Orthorhombic ScTa2Ru from first principles

The starting structure is a calculated one from the Alexandria database (agm003184418).

How was it computed?
r2SCAN: meta-GGA DFT (our DFT code), gave the structure
HSE06: hybrid DFT (our DFT code), at the r2SCAN geometry
PBEsol: plane-wave DFT (our DFT code), relaxed for itself
PET-OMat-S: machine-learned potential, relaxed for itself

Computing times, on virtual CPUs of a shared AMD EPYC server
Method | k-points | One run
r2SCAN (our DFT code) | 12×12×12 | 87 s on 1 CPU
r2SCAN (VASP) | 12×12×12 | not given
PBEsol (our DFT code) | 12×12×12 | 60 s on 1 CPU
v2-sregTM (VASP) | 12×12×12 | not given
r2SCAN+SOC (our DFT code) | 12×12×12 | 85 s on 2 CPUs
HISS (our DFT code) | 11×11×11 | 40 s on 8 CPUs
HSE06 (our DFT code) | 11×11×11 | 92 s on 8 CPUs
PET-OMat-S | n/a | under 1 s on 1 CPU
PBEsol+DMFT (w2dynamics) | 12×12×12 | not given
One run is the wall time to compute the 4-atom cell from scratch, at fixed geometry with those k-points, plus any analysis of its bands, orbitals and charges, which differs between methods. DMFT's k-points and times are for primitive cells, which can have fewer atoms, and one run covers its bands and all the iterations of its loop.

The Fermi velocity is from interpolated bands, which at times puts it 10 to 20% too low. HSE06 tends to make a metal's bands too wide and its moments too large, so a GGA is often nearer to measurement. The density of states is a broadened average over interpolated bands, and can be 20% or more from the value at the Fermi level itself.

What does the calculation predict?
Property | r2SCAN | HSE06 | PBEsol | PET-OMat-S
Formation energy (eV/atom) | −0.280 | n/a | −0.245 | −0.242
Volume per atom (Å³) | 17.40 | n/a | 16.97 | 17.65
Bulk modulus (GPa) | n/a | n/a | 178 | 162
Density of states at E_F (states/eV per atom) | 0.73 | 0.58 | 0.74 | n/a
Shear modulus (GPa) | n/a | n/a | 83 | 74
Debye temperature from elasticity (K) | n/a | n/a | 335 | 318
Highest phonon at Γ (cm⁻¹) | n/a | n/a | 267 | 257
Mean Fermi velocity (10⁵ m/s) | 3.9 | 4.6 | 4.0 | n/a

It has no band gap in r2SCAN. It has none in HISS or HSE06 either. Dynamical mean-field theory (PBEsol+DMFT in w2dynamics; U = 4.7 eV and J = 0.62 eV on Ru d) describes the paramagnet at 600 K. Such results depend on U and J. The paramagnet is a Fermi liquid. It has a mass enhancement of 1.0 and no large unscreened d moment.

What is known of its stability?
At 0 K, PBEsol finds no imaginary vibration at the zone centre.

Where are the atoms?
The crystal is orthorhombic (Immm). Its primitive cell in extended XYZ format, in Å:
4
Lattice="-3.1998 0 0 0 4.524 0 1.5999 -2.262 -4.8072" pbc="T T T"
Sc 0 0 0
Ru -1.6 2.262 0
Ta 0 2.262 -2.232
Ta -1.6 0 -2.575